Hexagonal Li2Ti3VO8 from first principles

The starting structure is Materials Project mp-771076.

Method
VASP relaxed the atoms and the lattice in PBE+U, with PBE PAW potentials (Li_sv, O, Ti_pv, V_pv), a 520 eV cutoff, Gaussian smearing of 0.05 eV, U = 3.25 eV on V d and 5×5×2 k-points along the computed cell's own vectors. r2SCAN was run once at that geometry, with no U, from the same starting spins. The spins are collinear and spin–orbit coupling is left out, so no moment has an orbital part. An atom's moment is the part within a sphere round it, so the atoms' moments needn't add up to the cell's. In a test, such moments on V to Ni lay typically 0.2 to 0.4 μB from measured ordered moments. In a test, a search of spin orders like the one below ended with antiparallel spins for three in four known antiferromagnets, and with parallel ones for seven in eight ferromagnets.

Computing times, on virtual CPUs of a shared server
Method | k-points | Work | Runs | Total CPU time
PBE+U (VASP) | 5×5×2 | 1 cell of 28 atoms, relaxed | 5 | 78 min
r2SCAN (VASP) | 5×5×2 | 1 cell of 28 atoms, fixed geometry | 1 | 53 min
A total includes any relaxation, mostly from another method's geometry, and further runs for band edges, spin states, other properties or references, whose cells and meshes can differ.

The PBE+U formation energy is against the pure elements, each relaxed by the same method but with no U on V. It includes the fitted corrections of Wang et al. (2021) that the Materials Project uses: −0.687 eV for each O and −1.700 eV for each V. In a test on known compounds, such values lay typically 0.05 eV per atom from measured enthalpies, and over 0.18 in one case of ten. It doesn't show whether the crystal is stable against other compounds.

Structure
The crystal is hexagonal (P63mc). Its 28-atom cell in JSON:
{"lattice_angstrom": [[5.9477, 0.0, 0.0], [-2.9739, 5.1509, 0.0], [0.0, 0.0, 9.7822]], "species": ["Li", "Li", "Li", "Li", "O", "O", "O", "O", "O", "O", "O", "O", "O", "O", "O", "O", "O", "O", "O", "O", "Ti", "Ti", "Ti", "Ti", "Ti", "Ti", "V", "V"], "fractional": [[0.6667, 0.3333, 0.3911], [0.0, 0.0, 0.4989], [0.0, 0.0, 0.9989], [0.3333, 0.6667, 0.8911], [0.8424, 0.6848, 0.1068], [0.5169, 0.4831, 0.8298], [0.6667, 0.3333, 0.6057], [0.0, 0.0, 0.8158], [0.0, 0.0, 0.3158], [0.3152, 0.1576, 0.1068], [0.9662, 0.4831, 0.8298], [0.5169, 0.0338, 0.8298], [0.1576, 0.8424, 0.6068], [0.8424, 0.1576, 0.1068], [0.4831, 0.9662, 0.3298], [0.0338, 0.5169, 0.3298], [0.3333, 0.6667, 0.1057], [0.6848, 0.8424, 0.6068], [0.4831, 0.5169, 0.3298], [0.1576, 0.3152, 0.6068], [0.8318, 0.6636, 0.7154], [0.3364, 0.1682, 0.7154], [0.8318, 0.1682, 0.7154], [0.1682, 0.8318, 0.2154], [0.6636, 0.8318, 0.2154], [0.1682, 0.3364, 0.2154], [0.6667, 0.3333, 0.986], [0.3333, 0.6667, 0.486]]}

Spin moments in μB, in the same order of atoms:
PBE+U: 0.00 0.00 0.00 0.00 −0.02 −0.01 0.00 0.00 0.00 −0.02 −0.01 −0.01 0.02 −0.02 0.01 0.01 0.00 0.02 0.01 0.02 −0.01 −0.01 −0.01 0.01 0.01 0.01 2.50 −2.50
r2SCAN: 0.00 0.00 0.00 0.00 −0.02 −0.01 0.00 0.00 0.00 −0.02 −0.01 −0.01 0.02 −0.02 0.01 0.01 0.00 0.02 0.01 0.02 0.00 0.00 0.00 0.00 0.00 0.00 2.35 −2.35

Results
Property | Method and value
Net spin moment of the 28-atom cell | PBE+U gives 0.00 μB, r2SCAN gives 0.00 μB
Formation energy | PBE+U gives −3.087 eV/atom
Volume | PBE+U gives 10.70 Å³ per atom

In PBE+U the state given has antiparallel spins that cancel, and a gap at the computed k-points. Its spins started with sizes of 3 μB on V. The crystal was first relaxed from a start with parallel spins, and one other pattern of signs was then tried at that geometry. That lay 3 meV per atom of V below the first state, so it was relaxed in its turn and is the one given. The first had parallel spins, with a net moment of 6.00 μB for this cell. So small a difference leaves the true order open. The relaxation kept the symmetry of the atoms and their starting spins. Any distortions of under 0.02 Å were then averaged out.